Relaxed structures: InCu5

Superlattices of InCu5 and InIr5 were built with (11-20) interfaces. Each has n planes of Cu and then n of Ir, and n was varied. Indices refer to the conventional cell of the ordered crystal (P-3m1). On the cubic axes of the simpler crystal in which Cu and In aren't told apart, (11-20) is of the type {110}. Each stands free: its atoms and lattice relaxed, so the two kinds of layer share one in-plane lattice. The two pure crystals are given unstrained, in the same structure.

InCu5 (P-3m1), relaxed in PBEsol (GPAW):
{"group": "P-3m1", "cell": {"a": 2.733, "c": 12.46}, "sites": [["Cu", "1a", 0, 0, 0], ["Cu", "2d", "1/3", "2/3", 0.1561], ["Cu", "2d", "1/3", "2/3", 0.6878], ["In", "1b", 0, 0, 0.5]]}

In2Cu5Ir5 (P2/m), 1 + 1 superlattice, relaxed in PBEsol (GPAW):
{"group": "P2/m", "cell": {"a": 4.747, "b": 2.789, "c": 12.839, "beta": 90.19}, "sites": [["Cu", "1e", 0.5, 0.5, 0], ["Cu", "2n", 0.1462, 0.5, 0.3167], ["Cu", "2n", 0.1785, 0.5, 0.84], ["In", "1c", 0, 0, 0.5], ["In", "1h", 0.5, 0.5, 0.5], ["Ir", "1a", 0, 0, 0], ["Ir", "2m", 0.329, 0, 0.1594], ["Ir", "2m", 0.3452, 0, 0.6749]]}

In2Cu5Ir5 (P2/c), 2 + 2 superlattice, unstable to distortion according to a learned potential, relaxed in PBEsol (GPAW):
{"group": "P2/c", "cell": {"a": 13.131, "b": 5.459, "c": 4.769, "beta": 90.04}, "sites": [["Cu", "2e", 0, 0.3889, 0.75], ["Cu", "4g", 0.1589, 0.3844, 0.4161], ["Cu", "4g", 0.3146, 0.3859, 0.0827], ["In", "2f", 0.5, 0.129, 0.25], ["In", "2f", 0.5, 0.3768, 0.75], ["Ir", "2e", 0, 0.1079, 0.25], ["Ir", "4g", 0.1625, 0.1098, 0.9139], ["Ir", "4g", 0.3262, 0.117, 0.5877]]}

InIr5 (P-3m1), relaxed in PBEsol (GPAW):
{"group": "P-3m1", "cell": {"a": 2.771, "c": 13.356}, "sites": [["In", "1b", 0, 0, 0.5], ["Ir", "1a", 0, 0, 0], ["Ir", "2d", "1/3", "2/3", 0.1629], ["Ir", "2d", "1/3", "2/3", 0.6742]]}
